Relaxed structures: CsRbAu2

In CsRbAu2, every Cs atom was replaced by Na or K. Each began in the structure of CsRbAu2, and the atoms and the lattice relaxed within its symmetry.

CsRbAu2 (P4/mmm), relaxed in r2SCAN (VASP):
{"group": "P4/mmm", "cell": {"a": 4.194, "c": 8.343}, "sites": [["Au", "2h", 0.5, 0.5, 0.2674], ["Cs", "1a", 0, 0, 0], ["Rb", "1b", 0, 0, 0.5]]}

CsRbAu2 (P4/mmm), relaxed in PBEsol (VASP):
{"group": "P4/mmm", "cell": {"a": 4.101, "c": 8.162}, "sites": [["Au", "2h", 0.5, 0.5, 0.2651], ["Cs", "1a", 0, 0, 0], ["Rb", "1b", 0, 0, 0.5]]}

CsRbAu2 (P4/mmm), relaxed in LDA (GPAW):
{"group": "P4/mmm", "cell": {"a": 4.007, "c": 7.868}, "sites": [["Au", "2h", 0.5, 0.5, 0.2699], ["Cs", "1a", 0, 0, 0], ["Rb", "1b", 0, 0, 0.5]]}

CsRbAu2 (P4/mmm), relaxed in OFR2 (VASP):
{"group": "P4/mmm", "cell": {"a": 4.124, "c": 8.21}, "sites": [["Au", "2h", 0.5, 0.5, 0.2658], ["Cs", "1a", 0, 0, 0], ["Rb", "1b", 0, 0, 0.5]]}

CsRbAu2 (P4/mmm), relaxed in r2SCAN+D3(BJ) (VASP):
{"group": "P4/mmm", "cell": {"a": 4.138, "c": 8.225}, "sites": [["Au", "2h", 0.5, 0.5, 0.2678], ["Cs", "1a", 0, 0, 0], ["Rb", "1b", 0, 0, 0.5]]}

CsRbAu2 (P4/mmm), relaxed in PBE0 (VASP):
{"group": "P4/mmm", "cell": {"a": 4.28, "c": 8.548}, "sites": [["Au", "2h", 0.5, 0.5, 0.264], ["Cs", "1a", 0, 0, 0], ["Rb", "1b", 0, 0, 0.5]]}

NaRbAu2 (P4/mmm), unstable to distortion according to a learned potential, relaxed in PBEsol (VASP):
{"group": "P4/mmm", "cell": {"a": 3.717, "c": 7.578}, "sites": [["Au", "2h", 0.5, 0.5, 0.1921], ["Na", "1a", 0, 0, 0], ["Rb", "1b", 0, 0, 0.5]]}

NaRbAu2 (P4/mmm), unstable to distortion according to a learned potential, relaxed in LDA (GPAW):
{"group": "P4/mmm", "cell": {"a": 3.594, "c": 7.512}, "sites": [["Au", "2h", 0.5, 0.5, 0.194], ["Na", "1a", 0, 0, 0], ["Rb", "1b", 0, 0, 0.5]]}

NaRbAu2 (P4/mmm), unstable to distortion according to a learned potential, relaxed in OFR2 (VASP):
{"group": "P4/mmm", "cell": {"a": 3.707, "c": 7.597}, "sites": [["Au", "2h", 0.5, 0.5, 0.1921], ["Na", "1a", 0, 0, 0], ["Rb", "1b", 0, 0, 0.5]]}

NaRbAu2 (P4/mmm), unstable to distortion according to a learned potential, relaxed in r2SCAN+D3(BJ) (VASP):
{"group": "P4/mmm", "cell": {"a": 3.7, "c": 7.645}, "sites": [["Au", "2h", 0.5, 0.5, 0.1932], ["Na", "1a", 0, 0, 0], ["Rb", "1b", 0, 0, 0.5]]}

KRbAu2 (P4/mmm), relaxed in PBEsol (VASP):
{"group": "P4/mmm", "cell": {"a": 3.989, "c": 7.723}, "sites": [["Au", "2h", 0.5, 0.5, 0.2238], ["K", "1a", 0, 0, 0], ["Rb", "1b", 0, 0, 0.5]]}

KRbAu2 (P4/mmm), relaxed in LDA (GPAW):
{"group": "P4/mmm", "cell": {"a": 3.929, "c": 7.312}, "sites": [["Au", "2h", 0.5, 0.5, 0.213], ["K", "1a", 0, 0, 0], ["Rb", "1b", 0, 0, 0.5]]}

KRbAu2 (P4/mmm), relaxed in OFR2 (VASP):
{"group": "P4/mmm", "cell": {"a": 3.981, "c": 7.818}, "sites": [["Au", "2h", 0.5, 0.5, 0.2275], ["K", "1a", 0, 0, 0], ["Rb", "1b", 0, 0, 0.5]]}

KRbAu2 (P4/mmm), relaxed in r2SCAN+D3(BJ) (VASP):
{"group": "P4/mmm", "cell": {"a": 3.97, "c": 7.843}, "sites": [["Au", "2h", 0.5, 0.5, 0.2293], ["K", "1a", 0, 0, 0], ["Rb", "1b", 0, 0, 0.5]]}

KRbAu2 (P4/mmm), relaxed in PBE0 (VASP):
{"group": "P4/mmm", "cell": {"a": 4.109, "c": 8.169}, "sites": [["Au", "2h", 0.5, 0.5, 0.2333], ["K", "1a", 0, 0, 0], ["Rb", "1b", 0, 0, 0.5]]}
